Orthorhombic HfTi3V2Si4Ge2 from first principles

This crystal was built from Ti2VSi2Ge (Amm2; itself made from TiSi by substitution) by replacing 25% of the Ti by Hf in an ordered pattern.

The geometry is from PBEsol (our DFT code, 420 eV cutoff) under symmetry constraints. Values from the machine-learned potential PET-OMat-S, r2SCAN (our DFT code) and TM (VASP) follow a separate relaxation.

Computing times, on virtual CPUs of a shared AMD EPYC server
Method | k-points | One run
PBEsol (our DFT code) | 8×7×3 | 53 s on 1 CPU
r2SCAN (our DFT code) | 8×7×3 | 77 s on 1 CPU
TM (VASP) | 8×7×3 | not given
PET-OMat-S | n/a | under 1 s on 1 CPU
One run is the wall time to compute the 12-atom cell from scratch, at fixed geometry with those k-points, plus any analysis of its bands, orbitals and charges, which differs between methods.

A machine-learned potential finds that this structure, once disturbed, distorts and gains at least 186 meV per atom. PBEsol: This metal's shear constants change too much with the k-mesh or smearing to give. TM is Tao and Mo's meta-GGA, which comes from an expansion of the density matrix. The density of states is a broadened average over interpolated bands, and can be 20% or more from the value at the Fermi level itself.

The crystal is orthorhombic (Pmm2). Its primitive cell in fractional coordinates:
a, b, c = 3.577, 4.343, 11.209 Å; α, β, γ = 90°, 90°, 90°
Si 0 0.4492 0.8484
Si 0.5 0.9492 0.8511
Si 0 0.4492 0.1565
Si 0.5 0.9492 0.1564
Hf 0 0.9492 0.6768
Ti 0.5 0.4492 0.6772
Ti 0 0.9492 0.3209
Ti 0.5 0.4492 0.319
V 0 0.9492 0.0015
V 0.5 0.4492 0.0047
Ge 0 0.4492 0.4953
Ge 0.5 0.9492 0.4922

Property | PBEsol | PET-OMat-S | r2SCAN | TM
Formation energy (eV/atom) | −0.466 | −0.386 | −0.388 | −0.531
Volume per atom (Å³) | 14.51 | 15.13 | 14.79 | 14.55
Bulk modulus (GPa) | 145 | n/a | n/a | n/a
Density of states within 0.4 eV of E_F (states/eV per atom) | 0.68 | n/a | 0.61 | 0.65

It has no band gap in PBEsol, and the states at the Fermi level are mainly Ti d and V d.

At 0 K, PBEsol finds no imaginary vibration at the zone centre, though r2SCAN finds a vibration that is very soft or unstable.